Relaxed structures: NbWS2Te2

In NbWS2Te2, one W atom in 4 was replaced by Fe or Ga. All runs used one cell of 24 atoms, in which the atoms and the lattice relaxed.

NbWS2Te2 (P-6m2), relaxed in rev-vdW-DF2 (VASP):
{"group": "P-6m2", "cell": {"a": 3.415, "c": 13.031}, "sites": [["Nb", "1d", "1/3", "2/3", 0.5], ["S", "2g", 0, 0, 0.3821], ["Te", "2h", "1/3", "2/3", 0.1446], ["W", "1a", 0, 0, 0]]}

Fe substituting for W in NbWS2Te2 (P-6m2), 1 in 4, spin-polarized, relaxed in rev-vdW-DF2 (VASP):
{"group": "P-6m2", "cell": {"a": 6.82, "c": 12.765}, "sites": [["Fe", "1c", "1/3", "2/3", 0], ["Nb", "1b", 0, 0, 0.5], ["Nb", "3k", 0.002, 0.501, 0.5], ["S", "2h", "1/3", "2/3", 0.3796], ["S", "6n", 0.3342, 0.1671, 0.3797], ["Te", "2g", 0, 0, 0.1521], ["Te", "6n", 0.0113, 0.5057, 0.1417], ["W", "3j", 0.3224, 0.1612, 0]]}

Ga substituting for W in NbWS2Te2 (P-6m2), 1 in 4, relaxed in rev-vdW-DF2 (VASP):
24
Lattice="6.788 0.0259 -0.0062 -3.3715 5.8973 -0.0074 -0.0122 -0.0238 13.3017" pbc="T T T"
W -0.045 0.11 0.009
W 3.441 0.392 0.012
Ga 1.949 2.613 0.044
W 4.762 2.748 0.002
Te 1.625 4.757 1.705
Te -1.681 4.919 1.748
Te -0.185 1.954 2.012
Te 3.676 1.793 2.428
S 3.345 0.009 5.143
S 6.731 0.044 5.088
S 1.656 2.976 5.114
S 5.064 3.002 5.143
Nb -0.016 1.96 6.665
Nb 3.342 2.006 6.66
Nb 1.705 4.942 6.656
Nb -1.766 4.959 6.66
S 3.344 0.015 8.179
S 6.736 0.054 8.234
S -1.719 2.978 8.185
S 1.661 2.985 8.206
Te 3.657 1.804 10.901
Te 1.67 5.067 11.373
Te 0.022 2.157 11.491
Te -1.688 4.915 11.563
